Crystal record: Hf2ZrCr2N5 (I4/mmm)

This crystal was derived from Hf2ZrTi2N5 (I4/mmm; itself made from HfN by substitution) by replacing Ti by Cr.

How was it computed?
The geometry is from PBE (VASP, 520 eV cutoff) under symmetry constraints. Single-point runs followed with rSCAN (VASP). Values from the machine-learned potential PET-OMat-S follow a separate relaxation.

Computing times, on virtual CPUs of a shared server
Method | k-points | One run
PBE (VASP) | 10×10×10 | 3.6 min on 8 CPUs
rSCAN (VASP) | 10×10×10 | 7.3 min on 8 CPUs
PET-OMat-S | n/a | under 1 s on 1 CPU
One run is the wall time to compute the 10-atom cell from scratch, at fixed geometry with those k-points, plus any analysis of its bands, orbitals and charges, which differs between methods.

The density of states is a broadened average over interpolated bands, and can be 20% or more from the value at the Fermi level itself. The spins were started parallel, and another order may lie lower.

Where are the atoms?
The crystal is tetragonal (I4/mmm). Its primitive cell in extended XYZ format, in Å:
10
Lattice="0 -3.1546 0 -3.1546 0 0 1.5773 -1.5773 -10.9544" pbc="T T T"
N -1.577 -1.577 0
N 0 -3.155 -2.322
N -1.577 -1.577 -4.5
N 0 -3.155 -6.454
N -1.577 -1.577 -8.633
Cr 0 -3.155 -4.471
Cr -1.577 -1.577 -6.484
Zr 0 0 0
Hf 0 -3.155 -8.579
Hf -1.577 -1.577 -2.376

What does the calculation predict?
Property | PBE | PET-OMat-S | rSCAN
Formation energy (eV/atom) | −1.204 | −1.239 | n/a
Spin moment per atom (μB) | 0.54 | n/a | 0.59
Volume per atom (Å³) | 10.90 | 10.91 | n/a
Density of states at E_F (states/eV per atom) | 0.38 | n/a | 0.29

It has no band gap in PBE.

What is known of its stability?
At 0 K, PET-OMat-S finds it unstable, with imaginary vibration at the zone centre (down to 70i cm⁻¹).